Relaxed structures: GeS2

In GeS2, one Ge atom in 8 was replaced by Ti or Mo. All runs used one cell of 24 atoms, in which the atoms and the lattice relaxed.

Ti substituting for Ge in GeS2 (P42/nmc), 1 in 8, relaxed in HSE06+D3 (VASP):
{"group": "I-4m2", "cell": {"a": 6.986, "c": 22.893}, "sites": [["Ge", "2b", 0, 0, 0.5], ["Ge", "4f", 0, 0.5, 0.5006], ["Ge", "8h", 0.2499, 0.2501, 0.25], ["S", "8i", 0, 0.249, 0.5612], ["S", "8i", 0, 0.2501, 0.8108], ["S", "8i", 0, 0.2502, 0.3108], ["S", "8i", 0, 0.2548, 0.0608], ["Ti", "2a", 0, 0, 0]]}

Ti substituting for Ge in GeS2 (P42/nmc), 1 in 8, relaxed in rev-vdW-DF2 (VASP):
{"group": "I-4m2", "cell": {"a": 7.041, "c": 21.668}, "sites": [["Ge", "2b", 0, 0, 0.5], ["Ge", "4f", 0, 0.5, 0.5011], ["Ge", "8h", 0.2499, 0.2501, 0.25], ["S", "8i", 0, 0.2485, 0.5663], ["S", "8i", 0, 0.2502, 0.8156], ["S", "8i", 0, 0.2503, 0.3155], ["S", "8i", 0, 0.2543, 0.0648], ["Ti", "2a", 0, 0, 0]]}

Ti substituting for Ge in GeS2 (P42/nmc), 1 in 8, relaxed in r2SCAN+D3(BJ) (VASP):
{"group": "I-4m2", "cell": {"a": 6.992, "c": 21.881}, "sites": [["Ge", "2b", 0, 0, 0.5], ["Ge", "4f", 0, 0.5, 0.5005], ["Ge", "8h", 0.2499, 0.2501, 0.25], ["S", "8i", 0, 0.2491, 0.5643], ["S", "8i", 0, 0.2501, 0.3139], ["S", "8i", 0, 0.2501, 0.8139], ["S", "8i", 0, 0.2552, 0.0639], ["Ti", "2a", 0, 0, 0]]}

Ti substituting for Ge in GeS2 (P42/nmc), 1 in 8, relaxed in r2SCAN+rVV10 (VASP):
{"group": "I-4m2", "cell": {"a": 7.008, "c": 21.915}, "sites": [["Ge", "2b", 0, 0, 0.5], ["Ge", "4f", 0, 0.5, 0.5005], ["Ge", "8h", 0.2499, 0.2501, 0.25], ["S", "8i", 0, 0.2491, 0.5644], ["S", "8i", 0, 0.2501, 0.8141], ["S", "8i", 0, 0.2501, 0.314], ["S", "8i", 0, 0.2548, 0.064], ["Ti", "2a", 0, 0, 0]]}

Mo substituting for Ge in GeS2 (P42/nmc), 1 in 8, relaxed in HSE06+D3 (VASP):
{"group": "I-4m2", "cell": {"a": 7.023, "c": 22.612}, "sites": [["Ge", "2b", 0, 0, 0.5], ["Ge", "4f", 0, 0.5, 0.5024], ["Ge", "8h", 0.2498, 0.2502, 0.25], ["Mo", "2a", 0, 0, 0], ["S", "8i", 0, 0.2463, 0.5628], ["S", "8i", 0, 0.2498, 0.8113], ["S", "8i", 0, 0.2502, 0.3114], ["S", "8i", 0, 0.251, 0.0594]]}

Mo substituting for Ge in GeS2 (P42/nmc), 1 in 8, relaxed in rev-vdW-DF2 (VASP):
{"group": "I-4m2", "cell": {"a": 7.087, "c": 21.468}, "sites": [["Ge", "2b", 0, 0, 0.5], ["Ge", "4f", 0, 0.5, 0.503], ["Ge", "8h", 0.2498, 0.2502, 0.25], ["Mo", "2a", 0, 0, 0], ["S", "8i", 0, 0.2452, 0.568], ["S", "8i", 0, 0.2476, 0.0634], ["S", "8i", 0, 0.2499, 0.8159], ["S", "8i", 0, 0.2501, 0.316]]}

Mo substituting for Ge in GeS2 (P42/nmc), 1 in 8, relaxed in r2SCAN+D3(BJ) (VASP):
{"group": "I-4m2", "cell": {"a": 7.032, "c": 21.661}, "sites": [["Ge", "2b", 0, 0, 0.5], ["Ge", "4f", 0, 0.5, 0.5025], ["Ge", "8h", 0.2498, 0.2502, 0.25], ["Mo", "2a", 0, 0, 0], ["S", "8i", 0, 0.2461, 0.5659], ["S", "8i", 0, 0.2498, 0.8143], ["S", "8i", 0, 0.2499, 0.0623], ["S", "8i", 0, 0.2501, 0.3143]]}

Mo substituting for Ge in GeS2 (P42/nmc), 1 in 8, relaxed in r2SCAN+rVV10 (VASP):
{"group": "I-4m2", "cell": {"a": 7.048, "c": 21.693}, "sites": [["Ge", "2b", 0, 0, 0.5], ["Ge", "4f", 0, 0.5, 0.5025], ["Ge", "8h", 0.2498, 0.2502, 0.25], ["Mo", "2a", 0, 0, 0], ["S", "8i", 0, 0.246, 0.5661], ["S", "8i", 0, 0.2493, 0.0623], ["S", "8i", 0, 0.2498, 0.8144], ["S", "8i", 0, 0.2501, 0.3145]]}
